Relaxed structures: ScMnRh2

In ScMnRh2, every Sc atom was replaced by Ti, Ga, Y or In. Each began in the structure of ScMnRh2, and the atoms and the lattice relaxed within its symmetry.

GaMnRh2 (P4/mmm), spin-polarized, relaxed in PBEsol (VASP):
{"group": "P4/mmm", "cell": {"a": 4.203, "c": 3.02}, "sites": [["Ga", "1a", 0, 0, 0], ["Mn", "1c", 0.5, 0.5, 0], ["Rh", "2e", 0, 0.5, 0.5]]}

InMnRh2 (P4/mmm), spin-polarized, relaxed in PBEsol (VASP):
{"group": "P4/mmm", "cell": {"a": 4.338, "c": 3.163}, "sites": [["In", "1a", 0, 0, 0], ["Mn", "1c", 0.5, 0.5, 0], ["Rh", "2e", 0, 0.5, 0.5]]}

TiMnRh2 (P4/mmm), held on the lattice of ScMnRh2, spin-polarized, relaxed in PBEsol (VASP):
{"group": "P4/mmm", "cell": {"a": 4.337, "c": 3.126}, "sites": [["Mn", "1c", 0.5, 0.5, 0], ["Rh", "2e", 0, 0.5, 0.5], ["Ti", "1a", 0, 0, 0]]}
